Relaxed structures: MgH2

Biaxial strain was applied to MgH2 in the (001) plane. Positive strain is tensile. The atoms and the rest of the lattice relaxed, so that the only stress is the imposed one.

MgH2 (Pbcn), relaxed in PBE (VASP):
{"group": "Pbcn", "cell": {"a": 4.496, "b": 5.432, "c": 4.919}, "sites": [["H", "8d", 0.2284, 0.3905, 0.0803], ["Mg", "4c", 0, 0.3332, 0.75]]}

MgH2 (Pbcn), relaxed in vdW-DF-cx (SIESTA):
{"group": "Pbcn", "cell": {"a": 4.506, "b": 5.466, "c": 4.956}, "sites": [["H", "8d", 0.2309, 0.3938, 0.0782], ["Mg", "4c", 0, 0.3308, 0.75]]}

MgH2 (Pbcn), -2% biaxial strain in the (001) plane, relaxed in PBE (VASP):
{"group": "Pbcn", "cell": {"a": 4.406, "b": 5.324, "c": 4.972}, "sites": [["H", "8d", 0.2301, 0.3916, 0.0786], ["Mg", "4c", 0, 0.3343, 0.75]]}

MgH2 (Pbcn), -2% biaxial strain in the (001) plane, relaxed in vdW-DF-cx (SIESTA):
{"group": "Pbcn", "cell": {"a": 4.416, "b": 5.357, "c": 5.008}, "sites": [["H", "8d", 0.2328, 0.3949, 0.0766], ["Mg", "4c", 0, 0.3319, 0.75]]}

MgH2 (Pbcn), -1% biaxial strain in the (001) plane, relaxed in PBE (VASP):
{"group": "Pbcn", "cell": {"a": 4.451, "b": 5.378, "c": 4.945}, "sites": [["H", "8d", 0.2293, 0.3911, 0.0795], ["Mg", "4c", 0, 0.3337, 0.75]]}

MgH2 (Pbcn), -1% biaxial strain in the (001) plane, relaxed in vdW-DF-cx (SIESTA):
{"group": "Pbcn", "cell": {"a": 4.461, "b": 5.411, "c": 4.982}, "sites": [["H", "8d", 0.2319, 0.3944, 0.0774], ["Mg", "4c", 0, 0.3314, 0.75]]}

MgH2 (Pbcn), +1% biaxial strain in the (001) plane, relaxed in PBE (VASP):
{"group": "Pbcn", "cell": {"a": 4.541, "b": 5.486, "c": 4.893}, "sites": [["H", "8d", 0.2275, 0.3898, 0.0811], ["Mg", "4c", 0, 0.3327, 0.75]]}

MgH2 (Pbcn), +1% biaxial strain in the (001) plane, relaxed in vdW-DF-cx (SIESTA):
{"group": "Pbcn", "cell": {"a": 4.551, "b": 5.52, "c": 4.932}, "sites": [["H", "8d", 0.2301, 0.3931, 0.079], ["Mg", "4c", 0, 0.3305, 0.75]]}

MgH2 (Pbcn), +2% biaxial strain in the (001) plane, relaxed in PBE (VASP):
{"group": "Pbcn", "cell": {"a": 4.586, "b": 5.541, "c": 4.867}, "sites": [["H", "8d", 0.2267, 0.3892, 0.0819], ["Mg", "4c", 0, 0.3321, 0.75]]}

MgH2 (Pbcn), +2% biaxial strain in the (001) plane, relaxed in PBEsol (Quantum ESPRESSO):
{"group": "Pbcn", "cell": {"a": 4.559, "b": 5.5, "c": 4.84}, "sites": [["H", "8d", 0.2281, 0.3925, 0.081], ["Mg", "4c", 0, 0.3297, 0.75]]}

MgH2 (Pbcn), +2% biaxial strain in the (001) plane, relaxed in vdW-DF-cx (SIESTA):
{"group": "Pbcn", "cell": {"a": 4.596, "b": 5.575, "c": 4.907}, "sites": [["H", "8d", 0.2292, 0.3924, 0.0798], ["Mg", "4c", 0, 0.3301, 0.75]]}

MgH2 (Pbcn), +2% biaxial strain in the (001) plane, other dimensions held, relaxed in PBE (VASP):
{"group": "Pbcn", "cell": {"a": 4.586, "b": 5.541, "c": 4.919}, "sites": [["H", "8d", 0.2263, 0.3881, 0.0818], ["Mg", "4c", 0, 0.3337, 0.75]]}

MgH2 (Pbcn), +2% biaxial strain in the (001) plane, other dimensions held, relaxed in vdW-DF-cx (SIESTA):
{"group": "Pbcn", "cell": {"a": 4.596, "b": 5.575, "c": 4.956}, "sites": [["H", "8d", 0.2288, 0.3914, 0.0798], ["Mg", "4c", 0, 0.3316, 0.75]]}
